Crystal record: C6H8F4Hg2N2 (P-1)

C6H8F4Hg2N2 was built from C6H8Cl4Hg2N2 (P-1) by replacing Cl by F.

We optimised the atoms and lattice with plane-wave r2SCAN+D3(BJ) in our DFT code, keeping the symmetry. For comparison we relaxed it with the hybrid HSE06+D3(BJ) (our DFT code).

Computing times, on virtual CPUs of a shared AMD EPYC server
Method | k-points | One run
r2SCAN+D3(BJ) (our DFT code) | 5×3×2 | 49 s on 1 CPU
r2SCAN+D4 (our DFT code) | 5×3×2 | 14 s on 1 CPU
DD-RSH-CAM (VASP) | 3×2×1 | not given
HSE06+D3(BJ) (our DFT code) | 4×2×2 | 68 s on 1 CPU
One run is the wall time to compute the 22-atom cell from scratch, at fixed geometry with those k-points, plus any analysis of its bands, orbitals and charges, which differs between methods. One run of DD-RSH-CAM (VASP) leaves out the run for its permittivity. Semilocal runs correct the energies, forces and stresses of HSE06+D3(BJ) (our DFT code) for a coarse k-mesh, and a single run's time leaves them out.

An atom moved by 0.9 Å as the cell relaxed, so its bonds may not be those that it was built with. The cell's proportions changed by 23% as it relaxed. Spin-orbit coupling is left out of the properties listed below, though the crystal holds Hg. The formation energy's elemental references include diamond-cubic C. HSE06+D3(BJ) (our DFT code): In tests on layered crystals, this functional made a layer's own lattice about 1% too small, and put the layers about 3% too close. The HSE06+D3(BJ) k-mesh is coarse, which can put its gap about 0.05 eV off.

Band gap (eV): r2SCAN+D3(BJ) gives 2.77, HSE06+D3(BJ) gives 3.96
Formation energy (eV/atom): r2SCAN+D3(BJ) gives −0.518, HSE06+D3(BJ) gives −0.469
Volume per atom (Å³): r2SCAN+D3(BJ) gives 9.83, HSE06+D3(BJ) gives 9.99
Bulk modulus (GPa): r2SCAN+D3(BJ) gives 28, HSE06+D3(BJ) gives 27

In r2SCAN+D3(BJ) the gap is nearly direct; the valence edge is mainly F p, Hg d and N p. The hybrid DD-RSH-CAM in the program VASP disagrees on the band gap, giving 5.72 eV.

At 0 K, rVV10 in our DFT code finds no imaginary vibration at the zone centre.

data_C6H8F4Hg2N2
_symmetry_space_group_name_H-M 'P-1'
_symmetry_Int_Tables_number 2
_cell_length_a 3.616
_cell_length_b 7.19
_cell_length_c 8.509
_cell_angle_alpha 101.87
_cell_angle_beta 92.57
_cell_angle_gamma 90.06
loop_
_atom_site_label
_atom_site_fract_x
_atom_site_fract_y
_atom_site_fract_z
H1 0.1421 0.6807 0.0314
H2 0.5064 0.1725 0.7146
H3 0.0949 0.9244 0.3769
H4 0.4701 0.0779 0.365
C1 0.0779 0.8239 0.0189
C2 0.1577 0.9787 0.1445
C3 0.6832 0.048 0.6984
N1 0.0772 0.1537 0.121
F1 0.7074 0.5527 0.1973
F2 0.2546 0.6608 0.5317
Hg1 0.2298 0.4264 0.3082